Ni2AuSn2 (P3m1)

The starting structure is that of Pd2AuSn2 (P3m1), with Pd replaced by Ni.

Method
We optimised the atoms and lattice with plane-wave r2SCAN in VASP, keeping the symmetry. We then ran the hybrid HSE06 (VASP) and RPA@r2SCAN (VASP) on the result. For comparison we relaxed it with PBEsol (VASP).

Computing times, on virtual CPUs of a shared Intel Xeon server
Method | k-points | One run
r2SCAN (VASP) | 10×10×7 | not given
r2SCAN (GPAW) | 10×10×7 | 83 s on 8 CPUs
PBEsol (VASP) | 10×10×7 | not given
rSCAN (VASP) | 10×10×7 | not given
OFR2 (VASP) | 10×10×7 | not given
HSE06 (VASP) | 8×8×6 | not given
RPA@r2SCAN (VASP) | n/a | not given
One run is the wall time to compute the 5-atom cell from scratch, at fixed geometry with those k-points, plus any analysis of its bands, orbitals and charges, which differs between methods. HSE06 (VASP) takes its exact exchange from every second k-point along each axis. The RPA's time for a cell covers about twenty starts of its program, on the primitive cell and several k-meshes, which count as one run.

The properties listed below are for a state with no moment on Ni. The RPA's numerical error is about 5 meV per atom in a crystal with a clear gap and 15 in one without, or at times three times that, so it doesn't resolve smaller differences. Its formation energies count from magnetic elements whose own energies can be 0.1 to 0.2 eV per atom off. HSE06 tends to make a metal's bands too wide and its moments too large, so a GGA is often nearer to measurement. The density of states is a broadened average over interpolated bands, and can be 20% or more from the value at the Fermi level itself.

Structure
{"space_group": "P3m1 (No. 156)", "abc_angstrom": [4.29, 4.29, 5.315], "angles": [90, 90, 120], "sites": [["Ni", "1c", 0.6667, 0.3333, 0.7593], ["Ni", "1b", 0.3333, 0.6667, 0.5141], ["Sn", "1c", 0.6667, 0.3333, 0.2691], ["Sn", "1a", 0, 0, 0.6912], ["Au", "1b", 0.3333, 0.6667, 0.0163]]}

Stability
At 0 K, the machine-learned potential PET-OMat-S finds no imaginary vibration in a supercell of 40 atoms.

Properties
Formation energy (eV/atom): r2SCAN gives −0.167, PBEsol gives −0.256, RPA@r2SCAN gives −0.199
Volume per atom (Å³): r2SCAN gives 16.94, PBEsol gives 16.67
Density of states at E_F (states/eV per atom): r2SCAN gives 0.38, HSE06 gives 0.27, PBEsol gives 0.41

It has no band gap in r2SCAN, and the states at the Fermi level are mainly Ni d. It has none in HSE06 either.